W2IrCuAl2 (F222)

This crystal was modelled from Ru2IrCuAl2 (F222; itself made from Al2Cu by substitution) by replacing Ru by W.

PBEsol: plane-wave DFT (our DFT code), gave the structure
HSE06: hybrid DFT (our DFT code), relaxed for itself

Computing times, on virtual CPUs of a shared AMD EPYC server
Method | k-points | One run
PBEsol (our DFT code) | 9×9×9 | 53 s on 1 CPU
SCAN+rVV10 (VASP) | 9×9×9 | not given
r2SCAN+SOC (our DFT code) | 9×9×9 | 58 s on 2 CPUs
HSE06 (our DFT code) | 7×7×7 | 57 s on 4 CPUs
One run is the wall time to compute the 6-atom cell from scratch, at fixed geometry with those k-points, plus any analysis of its bands, orbitals and charges, which differs between methods.

The plasma energy is the unscreened one, from the bands' slopes on the Fermi surface, which was sampled on a fine grid of its own, and not on the k-mesh. It is not the plasmon's energy, which is shifted by transitions between bands. Among metals that have been measured, Drude fits to optical data mostly come within 10% of such values for simple and noble metals. They are up to about 40% lower for transition metals and their compounds, and lower still for strongly correlated ones. The mean over directions is a root mean square. Spin-orbit coupling can matter with Ir and W: in tests on metals with 5d elements, it lowered the plasma energy by 5% typically and 17% at most. The resistivity is only the part that phonons cause in a perfect, ordered crystal, by the Boltzmann equation with harmonic phonons and no thermal expansion. In tests, half of 74 compounds measured 1.1 to 2 times r2SCAN's value, or 1.2 to 2.1 times PBEsol's, in part from their defects. A quarter measured more, carbides often several times as much, and a few about a third less than was computed. Spin-orbit coupling is left out, and can matter with Ir or W: in tests with Ta, W, Re, Ir and Pt, leaving it out put the resistivity 4 to 36% low. The mean over directions is the inverse of the mean conductivity, and is near a polycrystal's value. HSE06 tends to make a metal's bands too wide and its moments too large, so a GGA is often nearer to measurement.

Property | PBEsol | HSE06
Formation energy (eV/atom) | −0.102 | −0.115
Volume per atom (Å³) | 14.78 | 14.87
Resistivity from phonons at 300 K (mean over directions), in μΩ cm | 32.1 | n/a
Drude plasma energy (mean over directions), in eV | 3.79 | n/a

It has no band gap in PBEsol. It has none in HSE06 either.

At 0 K, PBEsol finds no imaginary vibration in a supercell of 384 atoms.

The crystal is orthorhombic, F222 (No. 22), with a = 4.877 Å, b = 7.871 Å, c = 9.244 Å. Its sites are Al 8h (1/4, 1/4, 0.107); Cu 4a (0, 0, 0); W 8i (1/4, 0.087, 3/4); Ir 4b (0, 0, 1/2).